Relaxed structures: In2GaP3

In In2GaP3, one Ga atom in 4 was replaced by Si, Zn or Ge. All runs used one cell of 24 atoms, in which the atoms and the lattice relaxed.

In2GaP3 (Pmn21), relaxed in r2SCAN+D3(BJ)-ATM:
{"group": "Pmn2_1", "cell": {"a": 4.047, "b": 12.219, "c": 5.716}, "sites": [["Ga", "2a", 0, 0.576, 0.006], ["In", "2a", 0, 0.2624, 0.0009], ["In", "2a", 0, 0.9118, 0.9972], ["P", "2a", 0, 0.0864, 0.2359], ["P", "2a", 0, 0.4278, 0.2748], ["P", "2a", 0, 0.7363, 0.2353]]}

Si substituting for Ga in In2GaP3 (Pmn21), 1 in 4, relaxed in r2SCAN:
24
Lattice="-4.1339 -0.0009 -5.6359 4.1339 -0.0009 -5.6359 0 -12.2231 -0.0017" pbc="T T T"
In 0.007 -1.084 -11.233
In -2.067 -11.149 -8.434
In 2.067 -11.117 -8.4
In 2.067 -3.242 -8.424
P 0.057 -6.993 -7.284
P -0.016 -11.155 -6.958
P -0.013 -3.242 -6.957
Ga 0.043 -5.219 -5.663
Ga 4.091 -5.219 -5.663
In 0.026 -8.98 -5.644
In 4.108 -8.98 -5.644
In -0.007 -1.083 -5.598
P -2.067 -5.311 -4.368
P 2.067 -5.238 -4.387
P 2.067 -8.996 -4.154
P 2.067 -1.062 -4.156
P -2.067 -8.907 -4.14
P -2.067 -1.054 -4.127
Si -2.067 -7.024 -2.832
Ga 2.067 -7.033 -2.837
In 2.067 -3.223 -2.818
P -0.057 -6.992 -1.649
P 0.016 -11.154 -1.322
P 0.013 -3.241 -1.321

Si substituting for Ga in In2GaP3 (Pmn21), 1 in 4, relaxed in PBEsol:
24
Lattice="-4.1186 -0.0004 -5.6093 4.1186 -0.0004 -5.6093 0 -12.1662 -0.0005" pbc="T T T"
In 0.008 -1.077 -11.181
In -2.059 -11.097 -8.394
In 2.059 -11.063 -8.357
In 2.059 -3.229 -8.382
P 0.052 -6.96 -7.251
P -0.017 -11.102 -6.923
P -0.015 -3.225 -6.925
In 0.025 -8.935 -5.615
In 4.094 -8.935 -5.615
Ga 0.039 -5.197 -5.631
Ga 4.08 -5.197 -5.631
In -0.008 -1.077 -5.571
P -2.059 -5.284 -4.352
P 2.059 -5.211 -4.368
P 2.059 -8.956 -4.134
P -2.059 -8.869 -4.122
P 2.059 -1.057 -4.138
P -2.059 -1.049 -4.105
Si -2.059 -6.99 -2.814
Ga 2.059 -6.999 -2.823
In 2.059 -3.207 -2.804
P -0.052 -6.96 -1.642
P 0.017 -11.101 -1.314
P 0.015 -3.225 -1.316

Zn substituting for Ga in In2GaP3 (Pmn21), 1 in 4, relaxed in r2SCAN:
24
Lattice="-4.0531 -0.0046 -5.7767 4.0531 -0.0046 -5.7767 0 -12.1672 -0.0098" pbc="T T T"
In 0.001 -1.084 -11.549
In -2.027 -11.087 -8.665
Ga -2.027 -7.013 -8.653
Zn 2.027 -7.011 -8.659
P 0.001 -6.962 -7.368
P 0.006 -11.116 -7.162
P 0.004 -3.219 -7.148
In -4.028 -8.96 -5.783
In -0.025 -8.96 -5.783
Ga -4.025 -5.185 -5.804
Ga -0.028 -5.185 -5.804
In -0.001 -1.079 -5.772
P -2.027 -5.22 -4.476
P 2.027 -5.221 -4.484
P 2.027 -8.945 -4.263
P -2.027 -1.06 -4.264
P 2.027 -1.051 -4.261
P -2.027 -8.946 -4.247
In -2.027 -11.083 -2.903
In -2.027 -3.226 -2.906
In 2.027 -3.209 -2.904
P -0.001 -6.958 -1.591
P -0.006 -11.111 -1.385
P -0.004 -3.215 -1.372

Zn substituting for Ga in In2GaP3 (Pmn21), 1 in 4, relaxed in PBEsol:
24
Lattice="-4.0348 -0.0082 -5.75 4.0348 -0.0082 -5.75 0 -12.1087 -0.0174" pbc="T T T"
In 0 -1.087 -11.5
In -2.017 -11.039 -8.634
Ga -2.017 -6.986 -8.611
Zn 2.017 -6.983 -8.617
P 0.009 -6.934 -7.343
P 0.007 -11.064 -7.137
P 0.003 -3.208 -7.118
In -4.009 -8.922 -5.762
In -0.026 -8.922 -5.762
Ga -4.007 -5.167 -5.775
Ga -0.028 -5.167 -5.775
In 0 -1.079 -5.75
P -2.017 -5.204 -4.451
P 2.017 -5.2 -4.466
P 2.017 -8.903 -4.252
P -2.017 -8.893 -4.229
P -2.017 -1.056 -4.246
P 2.017 -1.048 -4.243
In -2.017 -11.03 -2.901
In -2.017 -3.213 -2.897
In 2.017 -3.198 -2.894
P -0.009 -6.925 -1.593
P -0.007 -11.055 -1.387
P -0.003 -3.2 -1.368

Ge substituting for Ga in In2GaP3 (Pmn21), 1 in 4, relaxed in r2SCAN:
24
Lattice="-4.1224 0.0013 -5.6932 4.1224 0.0013 -5.6932 0 -12.2812 0.0029" pbc="T T T"
In 0.008 -1.082 -11.356
In -2.061 -11.199 -8.529
In 2.061 -11.193 -8.485
Ge 2.061 -7.058 -8.512
In 2.061 -3.214 -8.514
P -0.062 -7.03 -7.283
P -0.016 -11.218 -7.034
P -0.015 -3.241 -7.034
In -0.001 -9.052 -5.694
Ga 0.004 -5.214 -5.731
In -0.008 -1.083 -5.663
P -2.061 -5.258 -4.41
P 2.061 -5.26 -4.44
P -2.061 -9.018 -4.173
P 2.061 -9.043 -4.21
P -2.061 -1.054 -4.179
P 2.061 -1.064 -4.205
Ga 2.061 -7.074 -2.902
In 2.061 -3.23 -2.86
P 0.062 -7.032 -1.589
P 0.016 -11.219 -1.341
P 0.015 -3.242 -1.341
In 0.001 -9.053 -0.001
Ga -0.004 -5.216 -0.038

Ge substituting for Ga in In2GaP3 (Pmn21), 1 in 4, relaxed in PBEsol:
24
Lattice="-4.1054 0.001 -5.6666 4.1054 0.001 -5.6666 0 -12.2295 0.0022" pbc="T T T"
In 0.008 -1.078 -11.303
In -2.053 -11.154 -8.489
Ge 2.053 -7.029 -8.472
In 2.053 -3.203 -8.473
In 2.053 -11.146 -8.446
P -0.056 -7.001 -7.251
P -0.016 -11.17 -7.001
P -0.015 -3.226 -7.001
In 0.002 -9.013 -5.669
Ga 0.007 -5.193 -5.7
In -0.008 -1.079 -5.637
P -2.053 -5.235 -4.393
P 2.053 -5.235 -4.419
P -2.053 -8.984 -4.16
P 2.053 -9.009 -4.19
P -2.053 -1.051 -4.158
P 2.053 -1.061 -4.186
Ga 2.053 -7.044 -2.889
In 2.053 -3.215 -2.846
P 0.056 -7.002 -1.585
P 0.016 -11.171 -1.335
P 0.015 -3.227 -1.334
In -0.002 -9.014 -0.002
Ga -0.007 -5.194 -0.033

Ge substituting for Ga in In2GaP3 (Pmn21), 1 in 4, relaxed in r2SCAN+D3(BJ)-ATM:
24
Lattice="-4.1088 0.0015 -5.6653 4.1088 0.0015 -5.6653 0 -12.2394 0.0032" pbc="T T T"
In 0.008 -1.079 -11.302
In -2.054 -11.16 -8.489
Ge 2.054 -7.031 -8.466
In 2.054 -3.205 -8.472
In 2.054 -11.152 -8.443
P -0.061 -7.005 -7.25
P -0.016 -11.178 -6.998
P -0.015 -3.232 -6.998
In -0.001 -9.018 -5.666
Ga 0.005 -5.198 -5.7
In -0.008 -1.08 -5.636
P -2.054 -5.242 -4.389
P 2.054 -5.244 -4.421
P -2.054 -8.984 -4.151
P 2.054 -9.012 -4.19
P -2.054 -1.051 -4.156
P 2.054 -1.062 -4.184
Ga 2.054 -7.049 -2.888
In 2.054 -3.221 -2.847
P 0.061 -7.006 -1.585
P 0.016 -11.18 -1.333
P 0.015 -3.233 -1.333
In 0.001 -9.02 -0.001
Ga -0.005 -5.2 -0.035
